Relaxed structures: HfTaB4

Films of HfTaB4 with (11-20) faces were cut to different thicknesses. Each has the bulk's composition, and bare surfaces. The in-plane lattice was held at the bulk's, and all atoms relaxed.

HfTaB4 (P6/mmm), relaxed in r2SCAN+SOC:
{"group": "P6/mmm", "cell": {"a": 3.112, "c": 6.761}, "sites": [["B", "4h", "1/3", "2/3", 0.2557], ["Hf", "1a", 0, 0, 0], ["Ta", "1b", 0, 0, 0.5]]}

The (11-20) surface of HfTaB4 (P6/mmm), 4.7 Å film, relaxed in r2SCAN:
18
Lattice="6.763 0 0 0 5.3932 0 0 0 16.1077" pbc="T T F"
Hf 0 2.697 6.414
B 1.765 0.882 6.53
B 4.998 0.882 6.53
B 1.765 4.511 6.53
B 4.998 4.511 6.53
Ta 3.381 2.697 6.556
Hf 0 0 8.054
Ta 3.381 0 8.054
B 1.707 1.807 8.054
B 5.056 1.807 8.054
B 1.707 3.586 8.054
B 5.056 3.586 8.054
B 1.765 0.882 9.578
B 4.998 0.882 9.578
Ta 3.381 2.697 9.552
B 1.765 4.511 9.578
B 4.998 4.511 9.578
Hf 0 2.697 9.694

The (11-20) surface of HfTaB4 (P6/mmm), 4.7 Å film, relaxed in PBEsol:
18
Lattice="6.7069 0 0 0 5.3827 0 0 0 16.1077" pbc="T T F"
Hf 0 2.691 6.426
B 1.749 0.882 6.537
B 4.958 0.882 6.537
B 1.749 4.501 6.537
B 4.958 4.501 6.537
Ta 3.353 2.691 6.564
Hf 0 0 8.054
Ta 3.353 0 8.054
B 1.69 1.805 8.054
B 5.017 1.805 8.054
B 1.69 3.578 8.054
B 5.017 3.578 8.054
Ta 3.353 2.691 9.544
B 1.749 0.882 9.571
B 4.958 0.882 9.571
B 1.749 4.501 9.571
B 4.958 4.501 9.571
Hf 0 2.691 9.682

The (11-20) surface of HfTaB4 (P6/mmm), 4.7 Å film, relaxed in r2SCAN+SOC:
18
Lattice="6.7608 0 0 0 5.3908 0 0 0 16.1077" pbc="T T F"
Hf 0 2.695 6.416
B 1.764 0.881 6.53
B 4.997 0.881 6.53
B 1.764 4.509 6.53
B 4.997 4.509 6.53
Ta 3.38 2.695 6.558
Hf 0 0 8.054
Ta 3.38 0 8.054
B 1.706 1.807 8.054
B 5.055 1.807 8.054
B 1.706 3.584 8.054
B 5.055 3.584 8.054
B 1.764 0.881 9.577
B 4.997 0.881 9.577
Ta 3.38 2.695 9.55
B 1.764 4.509 9.577
B 4.997 4.509 9.577
Hf 0 2.695 9.692

The (11-20) surface of HfTaB4 (P6/mmm), 6.2 Å film, relaxed in r2SCAN:
24
Lattice="6.763 0 0 0 5.3932 0 0 0 17.6615" pbc="T T F"
Hf 0 2.697 6.416
B 1.777 0.883 6.516
B 4.986 0.883 6.516
B 1.777 4.51 6.516
B 4.986 4.51 6.516
Ta 3.381 2.697 6.557
Hf 0 0 7.974
Ta 3.381 0 8.013
B 1.718 1.801 8.04
B 5.045 1.801 8.04
B 1.718 3.592 8.04
B 5.045 3.592 8.04
B 1.718 0.896 9.622
B 5.045 0.896 9.622
Ta 3.381 2.697 9.649
B 1.718 4.497 9.622
B 5.045 4.497 9.622
Hf 0 2.697 9.687
Ta 3.381 0 11.104
B 1.777 1.814 11.146
B 4.986 1.814 11.146
B 1.777 3.58 11.146
B 4.986 3.58 11.146
Hf 0 0 11.245

The (11-20) surface of HfTaB4 (P6/mmm), 6.2 Å film, relaxed in PBEsol:
24
Lattice="6.7069 0 0 0 5.3827 0 0 0 17.6615" pbc="T T F"
Hf 0 2.691 6.427
B 1.761 0.881 6.524
B 4.946 0.881 6.524
B 1.761 4.501 6.524
B 4.946 4.501 6.524
Ta 3.353 2.691 6.566
Hf 0 0 7.983
Ta 3.353 0 8.024
B 1.701 1.796 8.041
B 5.006 1.796 8.041
B 1.701 3.586 8.041
B 5.006 3.586 8.041
B 1.701 0.895 9.62
B 5.006 0.895 9.62
Ta 3.353 2.691 9.637
B 1.701 4.488 9.62
B 5.006 4.488 9.62
Hf 0 2.691 9.678
Ta 3.353 0 11.095
B 1.761 1.81 11.138
B 4.946 1.81 11.138
B 1.761 3.573 11.138
B 4.946 3.573 11.138
Hf 0 0 11.234

The (11-20) surface of HfTaB4 (P6/mmm), 6.2 Å film, relaxed in r2SCAN+SOC:
24
Lattice="6.7608 0 0 0 5.3908 0 0 0 17.6615" pbc="T T F"
Hf 0 2.695 6.418
B 1.776 0.882 6.516
B 4.985 0.882 6.516
B 1.776 4.508 6.516
B 4.985 4.508 6.516
Ta 3.38 2.695 6.558
Hf 0 0 7.976
Ta 3.38 0 8.014
B 1.717 1.8 8.04
B 5.044 1.8 8.04
B 1.717 3.591 8.04
B 5.044 3.591 8.04
B 1.717 0.896 9.621
B 5.044 0.896 9.621
Ta 3.38 2.695 9.647
B 1.717 4.495 9.621
B 5.044 4.495 9.621
Hf 0 2.695 9.686
Ta 3.38 0 11.103
B 1.776 1.813 11.145
B 4.985 1.813 11.145
B 1.776 3.578 11.145
B 4.985 3.578 11.145
Hf 0 0 11.244

The (11-20) surface of HfTaB4 (P6/mmm), 7.8 Å film, relaxed in r2SCAN:
30
Lattice="6.763 0 0 0 5.3932 0 0 0 19.2154" pbc="T T F"
Hf 0 2.697 6.419
B 1.783 0.885 6.507
B 4.98 0.885 6.507
B 1.783 4.508 6.507
B 4.98 4.508 6.507
Ta 3.381 2.697 6.577
Hf 0 0 7.971
Ta 3.381 0 8.01
B 1.717 1.8 8.034
B 5.046 1.8 8.034
B 1.717 3.594 8.034
B 5.046 3.594 8.034
B 1.72 0.905 9.608
B 5.043 0.905 9.608
Hf 0 2.697 9.608
Ta 3.381 2.697 9.608
B 1.72 4.488 9.608
B 5.043 4.488 9.608
Hf 0 0 11.244
Ta 3.381 0 11.206
B 1.717 1.8 11.181
B 5.046 1.8 11.181
B 1.717 3.594 11.181
B 5.046 3.594 11.181
Ta 3.381 2.697 12.638
B 1.783 0.885 12.708
B 4.98 0.885 12.708
B 1.783 4.508 12.708
B 4.98 4.508 12.708
Hf 0 2.697 12.796

The (11-20) surface of HfTaB4 (P6/mmm), 7.8 Å film, relaxed in PBEsol:
30
Lattice="6.7069 0 0 0 5.3827 0 0 0 19.2154" pbc="T T F"
Hf 0 2.691 6.431
B 1.767 0.883 6.517
B 4.94 0.883 6.517
B 1.767 4.499 6.517
B 4.94 4.499 6.517
Ta 3.353 2.691 6.587
Hf 0 0 7.983
Ta 3.353 0 8.022
B 1.7 1.796 8.037
B 5.006 1.796 8.037
B 1.7 3.587 8.037
B 5.006 3.587 8.037
B 1.703 0.904 9.608
B 5.004 0.904 9.608
Hf 0 2.691 9.608
Ta 3.353 2.691 9.608
B 1.703 4.479 9.608
B 5.004 4.479 9.608
Hf 0 0 11.232
Ta 3.353 0 11.193
B 1.7 1.796 11.178
B 5.006 1.796 11.178
B 1.7 3.587 11.178
B 5.006 3.587 11.178
Ta 3.353 2.691 12.628
B 1.767 0.883 12.698
B 4.94 0.883 12.698
B 1.767 4.499 12.698
B 4.94 4.499 12.698
Hf 0 2.691 12.784

The (11-20) surface of HfTaB4 (P6/mmm), 7.8 Å film, relaxed in r2SCAN+SOC:
30
Lattice="6.7608 0 0 0 5.3908 0 0 0 19.2154" pbc="T T F"
Hf 0 2.695 6.421
B 1.781 0.885 6.508
B 4.979 0.885 6.508
B 1.781 4.506 6.508
B 4.979 4.506 6.508
Ta 3.38 2.695 6.578
Hf 0 0 7.972
Ta 3.38 0 8.011
B 1.715 1.799 8.034
B 5.045 1.799 8.034
B 1.715 3.592 8.034
B 5.045 3.592 8.034
B 1.719 0.905 9.608
B 5.042 0.905 9.608
Hf 0 2.695 9.608
Ta 3.38 2.695 9.608
B 1.719 4.486 9.608
B 5.042 4.486 9.608
Hf 0 0 11.243
Ta 3.38 0 11.205
B 1.715 1.799 11.181
B 5.045 1.799 11.181
B 1.715 3.592 11.181
B 5.045 3.592 11.181
Ta 3.38 2.695 12.637
B 1.781 0.885 12.708
B 4.979 0.885 12.708
B 1.781 4.506 12.708
B 4.979 4.506 12.708
Hf 0 2.695 12.795

The (11-20) surface of HfTaB4 (P6/mmm), 9.3 Å film, relaxed in r2SCAN:
36
Lattice="6.763 0 0 0 5.3932 0 0 0 20.7692" pbc="T T F"
Hf 0 2.697 6.425
B 1.782 0.884 6.499
B 4.981 0.884 6.499
B 1.782 4.509 6.499
B 4.981 4.509 6.499
Ta 3.381 2.697 6.573
Hf 0 0 7.957
Ta 3.381 0 7.997
B 1.72 1.799 8.029
B 5.043 1.799 8.029
B 1.72 3.594 8.029
B 5.043 3.594 8.029
B 1.725 0.903 9.599
B 5.038 0.903 9.599
Hf 0 2.697 9.604
Ta 3.381 2.697 9.61
B 1.725 4.49 9.599
B 5.038 4.49 9.599
Hf 0 0 11.165
Ta 3.381 0 11.159
B 1.725 1.793 11.17
B 5.038 1.793 11.17
B 1.725 3.6 11.17
B 5.038 3.6 11.17
B 1.72 0.898 12.74
B 5.043 0.898 12.74
B 1.72 4.496 12.74
B 5.043 4.496 12.74
Hf 0 2.697 12.812
Ta 3.381 2.697 12.773
Ta 3.381 0 14.197
Hf 0 0 14.344
B 1.782 1.813 14.27
B 4.981 1.813 14.27
B 1.782 3.581 14.27
B 4.981 3.581 14.27

The (11-20) surface of HfTaB4 (P6/mmm), 9.3 Å film, relaxed in PBEsol:
36
Lattice="6.7069 0 0 0 5.3827 0 0 0 20.7692" pbc="T T F"
Hf 0 2.691 6.44
B 1.765 0.882 6.512
B 4.941 0.882 6.512
B 1.765 4.501 6.512
B 4.941 4.501 6.512
Ta 3.353 2.691 6.585
Hf 0 0 7.971
Ta 3.353 0 8.009
B 1.703 1.795 8.034
B 5.004 1.795 8.034
B 1.703 3.587 8.034
B 5.004 3.587 8.034
B 1.709 0.902 9.602
B 4.998 0.902 9.602
Hf 0 2.691 9.607
Ta 3.353 2.691 9.612
B 1.709 4.481 9.602
B 4.998 4.481 9.602
Hf 0 0 11.162
Ta 3.353 0 11.157
B 1.709 1.789 11.168
B 4.998 1.789 11.168
B 1.709 3.593 11.168
B 4.998 3.593 11.168
B 1.703 0.896 12.735
B 5.004 0.896 12.735
B 1.703 4.487 12.735
B 5.004 4.487 12.735
Hf 0 2.691 12.798
Ta 3.353 2.691 12.76
Ta 3.353 0 14.184
Hf 0 0 14.329
B 1.765 1.809 14.258
B 4.941 1.809 14.258
B 1.765 3.574 14.258
B 4.941 3.574 14.258

The (11-20) surface of HfTaB4 (P6/mmm), 9.3 Å film, relaxed in r2SCAN+SOC:
36
Lattice="6.7608 0 0 0 5.3908 0 0 0 20.7692" pbc="T T F"
Hf 0 2.695 6.427
B 1.781 0.883 6.5
B 4.979 0.883 6.5
B 1.781 4.508 6.5
B 4.979 4.508 6.5
Ta 3.38 2.695 6.574
Hf 0 0 7.959
Ta 3.38 0 7.999
B 1.719 1.798 8.03
B 5.042 1.798 8.03
B 1.719 3.593 8.03
B 5.042 3.593 8.03
B 1.724 0.903 9.6
B 5.037 0.903 9.6
Hf 0 2.695 9.604
Ta 3.38 2.695 9.61
B 1.724 4.488 9.6
B 5.037 4.488 9.6
Hf 0 0 11.165
Ta 3.38 0 11.159
B 1.724 1.793 11.17
B 5.037 1.793 11.17
B 1.724 3.598 11.17
B 5.037 3.598 11.17
B 1.719 0.897 12.74
B 5.042 0.897 12.74
B 1.719 4.494 12.74
B 5.042 4.494 12.74
Hf 0 2.695 12.81
Ta 3.38 2.695 12.77
Ta 3.38 0 14.195
Hf 0 0 14.342
B 1.781 1.812 14.269
B 4.979 1.812 14.269
B 1.781 3.579 14.269
B 4.979 3.579 14.269
